Relaxed structures: SiC

One point defect at a time was put into SiC: C vacancy (site 2 of 2); C interstitial; Si interstitial. The perfect cell has 32 atoms. Its lattice was held, and the atoms relaxed.

A neutral C interstitial in SiC (P63mc), 32-atom cell, spin-polarized, relaxed in PBE (GPAW):
33
Lattice="6.1976 0 0 -3.0988 5.3673 0 0 0 10.1454" pbc="T T T"
C -0.066 5.347 0.001
Si 6.021 0.042 1.721
Si 4.58 2.537 1.721
Si 3.18 0.064 1.897
Si 1.515 2.681 1.884
C -1.916 4.279 2
C -0.049 1.778 2.475
C 3.07 1.809 2.53
C 1.537 4.465 2.53
C -1.152 4.72 3.017
Si -0.019 1.796 4.405
Si 3.101 1.811 4.45
Si 1.554 4.491 4.45
Si -1.471 4.536 4.724
C 1.53 2.69 5.04
C -0.008 0.022 5.098
C -1.55 2.693 5.098
C 3.185 0.068 5.189
Si 1.52 2.685 6.948
Si 3.111 0.025 7.018
Si 6.167 0.011 6.982
Si 4.627 2.678 6.982
C 1.531 0.901 7.598
C 4.634 0.904 7.587
C -0.019 3.586 7.598
C 3.066 3.577 7.568
Si 4.572 0.868 9.42
Si 1.488 0.889 9.494
Si -0.051 3.555 9.494
Si 3.04 3.562 9.459
C 6.094 0.007 10.015
C 4.587 2.617 10.015
C 1.504 2.675 10.136
